Relaxed structures: Pd2Te2SeS

One point defect at a time was put into Pd2Te2SeS: S vacancy; Pd vacancy (site 1 of 2); S-on-Te antisite (site 1 of 2). The perfect cell has 24 atoms. Its lattice was held, and the atoms relaxed.

Pd2Te2SeS (P21), relaxed in r2SCAN+rVV10:
{"group": "P2_1", "cell": {"a": 5.891, "b": 8.294, "c": 5.994, "beta": 91.17}, "sites": [["Pd", "2a", 0.2431, 0.0018, 0.4929], ["Pd", "2a", 0.2495, 0.5027, 0.9979], ["S", "2a", 0.1355, 0.5668, 0.6248], ["Se", "2a", 0.3623, 0.4262, 0.3854], ["Te", "2a", 0.136, 0.1188, 0.8759], ["Te", "2a", 0.3604, 0.8837, 0.1128]]}

Pd2Te2SeS (P21), relaxed in rVV10 (doubtful: it relaxed to a cell whose proportions differ from the given one's by over 8%):
{"group": "P2_1", "cell": {"a": 6.094, "b": 7.931, "c": 6.153, "beta": 91.1}, "sites": [["Pd", "2a", 0.2435, 0.0034, 0.4928], ["Pd", "2a", 0.2491, 0.5026, 0.9974], ["S", "2a", 0.1341, 0.5698, 0.6223], ["Se", "2a", 0.3628, 0.4217, 0.3872], ["Te", "2a", 0.1343, 0.1241, 0.8757], ["Te", "2a", 0.3623, 0.8785, 0.1136]]}

A neutral S vacancy in Pd2Te2SeS (P21), 24-atom cell, relaxed in r2SCAN+rVV10:
23
Lattice="-5.8301 0 -5.9337 5.9516 0 -6.0541 5.8909 -8.2944 -0.0602" pbc="T T T"
S 5.154 -7.666 -9.882
Se 2.188 -4.746 -9.565
Pd 7.377 -7.745 -9.125
Pd 4.467 -4.048 -8.832
Se -1.86 -0.908 -8.537
S 0.766 -3.494 -8.214
Te 1.04 -7.872 -7.246
Te 3.555 -5.266 -6.665
Te 6.558 -7.462 -6.638
Pd 10.463 -7.94 -6.209
Pd -1.49 -0.537 -6.135
Pd 7.424 -4.448 -5.996
Pd 1.359 -3.923 -5.934
Te 2.49 -1.114 -5.798
Te 5.115 -3.405 -5.317
Te -3.805 -1.005 -5.073
Te -0.443 -2.292 -4.541
Se 2.061 -4.744 -3.688
Pd 1.663 -1.092 -3.35
Pd 4.413 -4.104 -2.933
Se 3.756 -7.332 -2.412
S 0.794 -3.754 -2.074
Te 3.903 -5.215 -0.635

A neutral S vacancy in Pd2Te2SeS (P21), 24-atom cell, relaxed in rVV10:
23
Lattice="-6.0347 0 -6.0946 6.1534 0 -6.2113 6.0941 -7.9309 -0.0584" pbc="T T T"
S 5.291 -7.23 -10.244
Se 2.289 -4.57 -9.743
Pd 7.623 -7.372 -9.534
Pd 4.626 -3.893 -8.961
Se -1.876 -0.85 -8.817
S 0.718 -3.47 -8.344
Te 6.959 -7.002 -6.91
Te 3.68 -5.26 -6.772
Pd 10.732 -7.473 -6.551
Te -1.895 -4.752 -6.42
Pd -1.529 -0.071 -6.306
Pd 7.689 -4.123 -6.04
Pd 1.365 -3.842 -5.981
Te 2.59 -1.198 -6.024
Te -3.912 -0.908 -5.386
Te 5.219 -3.377 -5.292
Te -0.547 -2.065 -4.644
Se 2.07 -4.66 -3.636
Pd 1.765 -1.05 -3.505
Pd 4.549 -4.207 -2.885
Se 3.961 -7.387 -2.798
S 0.79 -3.514 -2.049
Te 7.023 -7.451 -1.498

A neutral Pd vacancy (site 1 of 2) in Pd2Te2SeS (P21), 24-atom cell, relaxed in r2SCAN+rVV10:
23
Lattice="-5.8301 0 -5.9337 5.9516 0 -6.0541 5.8909 -8.2944 -0.0602" pbc="T T T"
S 5.202 -7.76 -9.747
Se 2.219 -4.618 -9.737
Pd 4.535 -4.068 -9.056
Pd 1.526 -0.031 -9.004
Se 3.847 -0.69 -8.328
S 0.901 -3.578 -8.247
Se -2.066 -0.588 -8.231
Te 6.709 -7.191 -6.814
Te 3.968 -4.789 -6.659
Te 0.943 -7.378 -6.642
Pd 4.487 -8.274 -5.982
Pd 1.542 -4.098 -6.049
Pd 4.484 -0.05 -5.986
Te -0.893 -3.458 -5.431
Te 2.065 -0.905 -5.344
Te 5.216 -2.838 -5.219
Te -3.644 -1.103 -5.206
S 5.122 -7.774 -3.755
Se 2.149 -4.706 -3.745
Pd 7.345 -8.271 -3.067
Pd 4.487 -4.103 -3.024
S 0.799 -3.619 -2.341
Te 3.786 -5.516 -0.877

A neutral Pd vacancy (site 1 of 2) in Pd2Te2SeS (P21), 24-atom cell, relaxed in rVV10 (doubtful: it relaxed to a cell whose proportions differ from the given one's by over 8%):
23
Lattice="-6.0347 0 -6.0946 6.1534 0 -6.2113 6.0941 -7.9309 -0.0584" pbc="T T T"
S 5.383 -7.373 -9.999
Se 2.31 -4.419 -9.985
Pd 4.693 -3.894 -9.267
Pd 1.579 -0.001 -9.265
Se 3.979 -0.676 -8.579
S 0.91 -3.404 -8.463
Se -2.144 -0.593 -8.477
Te 6.948 -6.852 -6.997
Te 0.939 -6.979 -6.865
Te 4.055 -4.698 -6.847
Pd 4.637 -7.898 -6.159
Pd 1.584 -3.946 -6.197
Pd 4.638 -0.014 -6.159
Te -0.87 -3.199 -5.507
Te 2.187 -0.925 -5.482
Te 5.434 -2.777 -5.379
Te -3.789 -1.061 -5.375
S 5.314 -7.394 -3.87
Se 2.229 -4.578 -3.823
Pd 7.604 -7.888 -3.17
Pd 4.631 -3.94 -3.082
S 0.818 -3.521 -2.371
Te 3.812 -5.197 -0.813

A neutral S-on-Te antisite (site 1 of 2) in Pd2Te2SeS (P21), 24-atom cell, relaxed in r2SCAN+rVV10:
24
Lattice="-5.8301 0 -5.9337 5.9516 0 -6.0541 5.8909 -8.2944 -0.0602" pbc="T T T"
S 5.182 -7.775 -9.736
Se 2.255 -4.705 -9.748
Pd 4.583 -4.08 -9.042
Pd 1.501 -0.075 -8.98
S 0.91 -3.575 -8.273
Se 3.802 -0.682 -8.284
Se -2.092 -0.642 -8.278
Te 0.777 -7.427 -6.763
Te 3.872 -5.157 -6.788
Te 6.794 -7.449 -6.706
Pd 1.573 -4.161 -6.062
Pd 7.441 -4.034 -6.117
Pd 4.377 -0.007 -5.962
Pd -1.407 -0.099 -5.932
Te 5.096 -3.159 -5.369
Te -0.636 -3.08 -5.272
Te -3.75 -1.002 -5.246
S 2.198 -0.651 -5.243
S 5.077 -7.798 -3.77
Se 2.202 -4.748 -3.736
Pd 7.331 -8.288 -3.154
Pd 4.509 -4.085 -3.034
S 0.852 -3.553 -2.299
Te 3.81 -5.006 -0.721

A neutral S-on-Te antisite (site 1 of 2) in Pd2Te2SeS (P21), 24-atom cell, relaxed in rVV10 (doubtful: it relaxed to a cell whose proportions differ from the given one's by over 8%):
24
Lattice="-6.0347 0 -6.0946 6.1534 0 -6.2113 6.0941 -7.9309 -0.0584" pbc="T T T"
S 5.377 -7.412 -9.993
Se 2.313 -4.545 -9.979
Pd 4.721 -3.909 -9.266
Pd 1.565 -0.06 -9.23
S 0.917 -3.407 -8.486
Se 3.942 -0.679 -8.533
Se -2.156 -0.636 -8.521
Te 0.792 -7.047 -6.959
Te 3.983 -4.996 -6.956
Te 7.045 -7.08 -6.89
Pd 7.669 -3.864 -6.26
Pd 1.604 -4.041 -6.218
Pd -1.445 -0.054 -6.104
Pd 4.534 -0.01 -6.126
Te 5.255 -2.983 -5.496
Te -0.642 -2.919 -5.393
Te -3.854 -0.977 -5.404
S 2.283 -0.635 -5.386
S 5.272 -7.405 -3.862
Se 2.269 -4.592 -3.814
Pd 7.602 -7.892 -3.251
Pd 4.644 -3.891 -3.099
S 0.857 -3.39 -2.362
Te 3.912 -4.815 -0.728
